Crystal record: Dy5Ni2Sb (I4/mcm)

The starting structure is Materials Project mp-9353.

Method
VASP relaxed the atoms and the lattice in PBE, with PBE PAW potentials (Ni_pv, Sb, Dy_3), a 520 eV cutoff, Gaussian smearing of 0.1 eV and 5×5×5 k-points along the computed cell's own vectors. The spins are collinear and spin–orbit coupling is left out, so no moment has an orbital part. An atom's moment is the part within a sphere round it, so the atoms' moments needn't add up to the cell's.

Computing times, on virtual CPUs of a shared server
Method | k-points | Work | Runs | Total CPU time
PBE (VASP) | 5×5×5 | 1 cell of 16 atoms, relaxed | 5 | 4.8 h
A total includes any relaxation, mostly from another method's geometry, and further runs for band edges, spin states, other properties or references, whose cells and meshes can differ.

The 4f electrons of Dy are frozen in the core, as in Dy³⁺, so no computed moment includes theirs. By Hund's rules the free ion has 10 μB, from spin and orbit together, and a crystal's field can lower that. The PBE formation energy is against the pure elements, each relaxed by the same method, and has no fitted corrections. In a test on known compounds, such values lay typically 0.05 eV per atom from measured enthalpies, and over 0.18 in one case of ten. It doesn't show whether the crystal is stable against other compounds.

Results
Net spin moment of the 16-atom cell, without the 4f electrons of Dy: PBE gives 0.00 μB
Formation energy: PBE gives −0.544 eV/atom
Volume: PBE gives 24.25 Å³ per atom

In PBE the state given has no atom with a moment of 0.1 μB or more, and no gap or one of under 0.1 eV. Its spins started with sizes of 1.5 μB on Ni. The crystal was first relaxed from a start with parallel spins, and two other patterns of signs were then tried at that geometry. Both ended with much the same moments as the first. An order that wasn't tried may lie lower. The relaxation kept the symmetry of the atoms and their starting spins. Any distortions of under 0.02 Å were then averaged out.

Structure
The crystal is tetragonal, I4/mcm (No. 140), with a = 7.642 Å, c = 13.290 Å. These and the sites are of the conventional cell, and the computed one has 16 atoms.

Element | Site | Position | Spin moment in PBE, without the 4f electrons of Dy (μB)
Ni | 8h | 0.1302, 0.3698, 0 | 0.00
Sb | 4a | 0, 0, 1/4 | 0.00
Dy | 16l | 0.3428, 0.1572, 0.1367 | 0.00
Dy | 4c | 0, 0, 0 | 0.00